Relaxed structures: BaYCuSe3

In BaYCuSe3, one Se atom in 18 (4-fold site) was replaced by P or Cl. All runs used one cell of 36 atoms, in which the atoms and the lattice relaxed.

BaYCuSe3 (Cmcm), relaxed in r2SCAN+D3(BJ):
{"group": "Cmcm", "cell": {"a": 4.143, "b": 13.898, "c": 10.583}, "sites": [["Ba", "4c", 0, 0.2537, 0.25], ["Cu", "4c", 0, 0.4671, 0.75], ["Se", "4c", 0, 0.0681, 0.75], ["Se", "8f", 0, 0.3649, 0.5617], ["Y", "4a", 0, 0, 0]]}

P substituting for Se (4-fold site) in BaYCuSe3 (Cmcm), 1 in 18, relaxed in r2SCAN:
{"group": "Amm2", "cell": {"a": 10.606, "b": 12.508, "c": 14.036}, "sites": [["Ba", "2a", 0, 0, 0.5881], ["Ba", "2b", 0.5, 0, 0.0796], ["Ba", "4d", 0, 0.1645, 0.0912], ["Ba", "4e", 0.5, 0.1662, 0.5793], ["Cu", "2a", 0, 0, 0.8651], ["Cu", "2b", 0.5, 0, 0.802], ["Cu", "4d", 0, 0.1441, 0.3626], ["Cu", "4e", 0.5, 0.1645, 0.3012], ["P", "2a", 0, 0, 0.2654], ["Se", "2b", 0.5, 0, 0.3999], ["Se", "4c", 0.188, 0, 0.967], ["Se", "4c", 0.3129, 0, 0.6996], ["Se", "4d", 0, 0.1671, 0.7663], ["Se", "4e", 0.5, 0.1675, 0.9015], ["Se", "8f", 0.1859, 0.1677, 0.4669], ["Se", "8f", 0.3134, 0.1673, 0.1992], ["Y", "4c", 0.2443, 0, 0.3317], ["Y", "8f", 0.2491, 0.1661, 0.8336]]}

P substituting for Se (4-fold site) in BaYCuSe3 (Cmcm), 1 in 18, relaxed in PBEsol:
{"group": "Amm2", "cell": {"a": 10.453, "b": 12.309, "c": 13.797}, "sites": [["Ba", "2a", 0, 0, 0.5872], ["Ba", "2b", 0.5, 0, 0.0802], ["Ba", "4d", 0, 0.1644, 0.0913], ["Ba", "4e", 0.5, 0.1661, 0.5794], ["Cu", "2a", 0, 0, 0.8651], ["Cu", "2b", 0.5, 0, 0.8023], ["Cu", "4d", 0, 0.1489, 0.3612], ["Cu", "4e", 0.5, 0.1655, 0.3015], ["P", "2a", 0, 0, 0.2644], ["Se", "2b", 0.5, 0, 0.4006], ["Se", "4c", 0.1885, 0, 0.9693], ["Se", "4c", 0.3123, 0, 0.6976], ["Se", "4d", 0, 0.1676, 0.7655], ["Se", "4e", 0.5, 0.1673, 0.9028], ["Se", "8f", 0.1865, 0.1676, 0.469], ["Se", "8f", 0.3127, 0.1673, 0.1971], ["Y", "4c", 0.244, 0, 0.3318], ["Y", "8f", 0.2493, 0.1662, 0.8338]]}

Cl substituting for Se (4-fold site) in BaYCuSe3 (Cmcm), 1 in 18, relaxed in r2SCAN:
{"group": "Amm2", "cell": {"a": 10.592, "b": 12.522, "c": 14.091}, "sites": [["Ba", "2a", 0, 0, 0.5833], ["Ba", "2b", 0.5, 0, 0.0777], ["Ba", "4d", 0, 0.1657, 0.0877], ["Ba", "4e", 0.5, 0.1675, 0.5818], ["Cl", "2a", 0, 0, 0.2617], ["Cu", "2a", 0, 0, 0.8655], ["Cu", "2b", 0.5, 0, 0.8013], ["Cu", "4d", 0, 0.2047, 0.3804], ["Cu", "4e", 0.5, 0.1653, 0.3004], ["Se", "2b", 0.5, 0, 0.4012], ["Se", "4c", 0.1867, 0, 0.9676], ["Se", "4c", 0.3132, 0, 0.6986], ["Se", "4d", 0, 0.1626, 0.7616], ["Se", "4e", 0.5, 0.1679, 0.9002], ["Se", "8f", 0.1871, 0.165, 0.4656], ["Se", "8f", 0.3108, 0.1652, 0.1991], ["Y", "4c", 0.2541, 0, 0.3318], ["Y", "8f", 0.2504, 0.1652, 0.8327]]}

Cl substituting for Se (4-fold site) in BaYCuSe3 (Cmcm), 1 in 18, relaxed in PBEsol:
{"group": "Amm2", "cell": {"a": 10.442, "b": 12.325, "c": 13.857}, "sites": [["Ba", "2a", 0, 0, 0.5831], ["Ba", "2b", 0.5, 0, 0.0781], ["Ba", "4d", 0, 0.1656, 0.0872], ["Ba", "4e", 0.5, 0.1675, 0.5821], ["Cl", "2a", 0, 0, 0.262], ["Cu", "2a", 0, 0, 0.8651], ["Cu", "2b", 0.5, 0, 0.8018], ["Cu", "4d", 0, 0.2017, 0.379], ["Cu", "4e", 0.5, 0.1652, 0.3008], ["Se", "2b", 0.5, 0, 0.4022], ["Se", "4c", 0.1871, 0, 0.9696], ["Se", "4c", 0.3127, 0, 0.6967], ["Se", "4d", 0, 0.1626, 0.7603], ["Se", "4e", 0.5, 0.1679, 0.9014], ["Se", "8f", 0.188, 0.165, 0.4678], ["Se", "8f", 0.3106, 0.1654, 0.197], ["Y", "4c", 0.2535, 0, 0.3316], ["Y", "8f", 0.2504, 0.1654, 0.8327]]}

Cl substituting for Se (4-fold site) in BaYCuSe3 (Cmcm), 1 in 18, relaxed in r2SCAN+D3(BJ):
{"group": "Amm2", "cell": {"a": 10.523, "b": 12.443, "c": 13.962}, "sites": [["Ba", "2a", 0, 0, 0.584], ["Ba", "2b", 0.5, 0, 0.0774], ["Ba", "4d", 0, 0.1655, 0.0882], ["Ba", "4e", 0.5, 0.1675, 0.5812], ["Cl", "2a", 0, 0, 0.2629], ["Cu", "2a", 0, 0, 0.8662], ["Cu", "2b", 0.5, 0, 0.8005], ["Cu", "4d", 0, 0.2029, 0.3805], ["Cu", "4e", 0.5, 0.1653, 0.2995], ["Se", "2b", 0.5, 0, 0.4011], ["Se", "4c", 0.1876, 0, 0.969], ["Se", "4c", 0.3122, 0, 0.6971], ["Se", "4d", 0, 0.1628, 0.7617], ["Se", "4e", 0.5, 0.1679, 0.9001], ["Se", "8f", 0.1881, 0.165, 0.467], ["Se", "8f", 0.3097, 0.1652, 0.1977], ["Y", "4c", 0.2535, 0, 0.3319], ["Y", "8f", 0.2504, 0.1653, 0.8326]]}
